Relaxed structures: Na6O2BrCl

In Na6O2BrCl, one Br atom in 4 was replaced by Se or I. All runs used one cell of 40 atoms, in which the atoms and the lattice relaxed.

Na6O2BrCl (Fm-3m), relaxed in r2SCAN (VASP):
{"group": "Fm-3m", "cell": {"a": 8.991}, "sites": [["Br", "4b", 0, 0, 0.5], ["Cl", "4a", 0, 0, 0], ["Na", "24d", 0, 0.25, 0.25], ["O", "8c", 0.25, 0.25, 0.25]]}

Se substituting for Br in Na6O2BrCl (Fm-3m), 1 in 4, spin-polarized, relaxed in r2SCAN (VASP):
{"group": "Pm-3m", "cell": {"a": 8.988}, "sites": [["Br", "3c", 0, 0.5, 0.5], ["Cl", "1b", 0.5, 0.5, 0.5], ["Cl", "3d", 0, 0, 0.5], ["Na", "12i", 0, 0.2438, 0.2438], ["Na", "12j", 0.2483, 0.2483, 0.5], ["O", "8g", 0.251, 0.251, 0.251], ["Se", "1a", 0, 0, 0]]}

Se substituting for Br in Na6O2BrCl (Fm-3m), 1 in 4, spin-polarized, relaxed in PBEsol (VASP):
{"group": "Pm-3m", "cell": {"a": 9.029}, "sites": [["Br", "3c", 0, 0.5, 0.5], ["Cl", "1b", 0.5, 0.5, 0.5], ["Cl", "3d", 0, 0, 0.5], ["Na", "12i", 0, 0.2435, 0.2435], ["Na", "12j", 0.2481, 0.2481, 0.5], ["O", "8g", 0.2508, 0.2508, 0.2508], ["Se", "1a", 0, 0, 0]]}

I substituting for Br in Na6O2BrCl (Fm-3m), 1 in 4, relaxed in r2SCAN (VASP):
{"group": "Pm-3m", "cell": {"a": 9.025}, "sites": [["Br", "3c", 0, 0.5, 0.5], ["Cl", "1b", 0.5, 0.5, 0.5], ["Cl", "3d", 0, 0, 0.5], ["I", "1a", 0, 0, 0], ["Na", "12i", 0, 0.2533, 0.2533], ["Na", "12j", 0.2514, 0.2514, 0.5], ["O", "8g", 0.251, 0.251, 0.251]]}

I substituting for Br in Na6O2BrCl (Fm-3m), 1 in 4, relaxed in PBEsol (VASP):
{"group": "Pm-3m", "cell": {"a": 9.065}, "sites": [["Br", "3c", 0, 0.5, 0.5], ["Cl", "1b", 0.5, 0.5, 0.5], ["Cl", "3d", 0, 0, 0.5], ["I", "1a", 0, 0, 0], ["Na", "12i", 0, 0.253, 0.253], ["Na", "12j", 0.2509, 0.2509, 0.5], ["O", "8g", 0.2508, 0.2508, 0.2508]]}
